Relaxed structures: PdAgCu2

Biaxial strain was applied to PdAgCu2 in the (001) plane. Positive strain is tensile. The atoms and the rest of the lattice relaxed, so that the only stress is the imposed one.

PdAgCu2 (P4/mmm), -1.5% biaxial strain in the (001) plane, relaxed in PBEsol (VASP):
{"group": "P4/mmm", "cell": {"a": 3.875, "c": 3.576}, "sites": [["Ag", "1c", 0.5, 0.5, 0], ["Cu", "2e", 0, 0.5, 0.5], ["Pd", "1a", 0, 0, 0]]}

PdAgCu2 (P4/mmm), -0.75% biaxial strain in the (001) plane, relaxed in PBEsol (VASP):
{"group": "P4/mmm", "cell": {"a": 3.904, "c": 3.53}, "sites": [["Ag", "1c", 0.5, 0.5, 0], ["Cu", "2e", 0, 0.5, 0.5], ["Pd", "1a", 0, 0, 0]]}

PdAgCu2 (P4/mmm), +0.75% biaxial strain in the (001) plane, relaxed in PBEsol (VASP):
{"group": "P4/mmm", "cell": {"a": 3.963, "c": 3.441}, "sites": [["Ag", "1c", 0.5, 0.5, 0], ["Cu", "2e", 0, 0.5, 0.5], ["Pd", "1a", 0, 0, 0]]}

PdAgCu2 (P4/mmm), +1.5% biaxial strain in the (001) plane, relaxed in PBEsol (VASP):
{"group": "P4/mmm", "cell": {"a": 3.993, "c": 3.397}, "sites": [["Ag", "1c", 0.5, 0.5, 0], ["Cu", "2e", 0, 0.5, 0.5], ["Pd", "1a", 0, 0, 0]]}

PdAgCu2 (P4/mmm), +1.5% biaxial strain in the (001) plane, other dimensions held, relaxed in PBEsol (VASP):
{"group": "P4/mmm", "cell": {"a": 3.993, "c": 3.485}, "sites": [["Ag", "1c", 0.5, 0.5, 0], ["Cu", "2e", 0, 0.5, 0.5], ["Pd", "1a", 0, 0, 0]]}
